Relaxed structures: HfSnSe2Te2

In HfSnSe2Te2, one Te atom in 8 (next to 3 Sn) was replaced by Cl or I. All runs used one cell of 24 atoms, in which the atoms and the lattice relaxed.

Cl substituting for Te (next to 3 Sn) in HfSnSe2Te2 (P3m1), 1 in 8, relaxed in r2SCAN+D3(BJ) (VASP):
{"group": "P3m1", "cell": {"a": 7.8, "c": 13.024}, "sites": [["Cl", "1a", 0, 0, 0.6057], ["Hf", "1c", "2/3", "1/3", 0.0177], ["Hf", "3d", 0.1667, 0.3334, 0.0198], ["Se", "1a", 0, 0, 0.1295], ["Se", "1b", "1/3", "2/3", 0.3609], ["Se", "3d", 0.3221, 0.161, 0.3679], ["Se", "3d", 0.5007, 0.0014, 0.1296], ["Sn", "1c", "2/3", "1/3", 0.4838], ["Sn", "3d", 0.1719, 0.3439, 0.4835], ["Te", "1b", "1/3", "2/3", 0.8814], ["Te", "3d", 0.3318, 0.1659, 0.88], ["Te", "3d", 0.5023, 0.0045, 0.6262]]}

Cl substituting for Te (next to 3 Sn) in HfSnSe2Te2 (P3m1), 1 in 8, relaxed in rev-vdW-DF2 (VASP):
{"group": "P3m1", "cell": {"a": 7.798, "c": 12.943}, "sites": [["Cl", "1a", 0, 0, 0.6117], ["Hf", "1c", "2/3", "1/3", 0.0176], ["Hf", "3d", 0.1668, 0.3337, 0.0197], ["Se", "1a", 0, 0, 0.1313], ["Se", "1b", "1/3", "2/3", 0.3586], ["Se", "3d", 0.3192, 0.1596, 0.3639], ["Se", "3d", 0.5007, 0.0014, 0.1319], ["Sn", "1c", "2/3", "1/3", 0.4789], ["Sn", "3d", 0.1721, 0.3442, 0.4852], ["Te", "1b", "1/3", "2/3", 0.8782], ["Te", "3d", 0.3317, 0.1658, 0.877], ["Te", "3d", 0.5053, 0.0106, 0.6302]]}

I substituting for Te (next to 3 Sn) in HfSnSe2Te2 (P3m1), 1 in 8, relaxed in r2SCAN+D3(BJ) (VASP):
{"group": "P3m1", "cell": {"a": 7.842, "c": 13.15}, "sites": [["Hf", "1c", "2/3", "1/3", 0.0216], ["Hf", "3d", 0.1666, 0.3333, 0.0207], ["I", "1a", 0, 0, 0.6329], ["Se", "1a", 0, 0, 0.1286], ["Se", "1b", "1/3", "2/3", 0.3569], ["Se", "3d", 0.0001, 0.5001, 0.1296], ["Se", "3d", 0.3236, 0.1618, 0.3655], ["Sn", "1c", "2/3", "1/3", 0.4816], ["Sn", "3d", 0.1728, 0.3457, 0.4786], ["Te", "1b", "1/3", "2/3", 0.8838], ["Te", "3d", 0.3344, 0.1672, 0.8841], ["Te", "3d", 0.5005, 0.0009, 0.6197]]}

I substituting for Te (next to 3 Sn) in HfSnSe2Te2 (P3m1), 1 in 8, relaxed in rev-vdW-DF2 (VASP):
{"group": "P3m1", "cell": {"a": 7.835, "c": 13.09}, "sites": [["Hf", "1c", "2/3", "1/3", 0.0222], ["Hf", "3d", 0.1667, 0.3333, 0.0206], ["I", "1a", 0, 0, 0.6387], ["Se", "1a", 0, 0, 0.1305], ["Se", "1b", "1/3", "2/3", 0.354], ["Se", "3d", 0.0005, 0.5002, 0.132], ["Se", "3d", 0.3217, 0.1608, 0.3615], ["Sn", "1c", "2/3", "1/3", 0.4778], ["Sn", "3d", 0.1731, 0.3461, 0.4794], ["Te", "1b", "1/3", "2/3", 0.8809], ["Te", "3d", 0.3349, 0.1675, 0.8815], ["Te", "3d", 0.5025, 0.005, 0.6237]]}
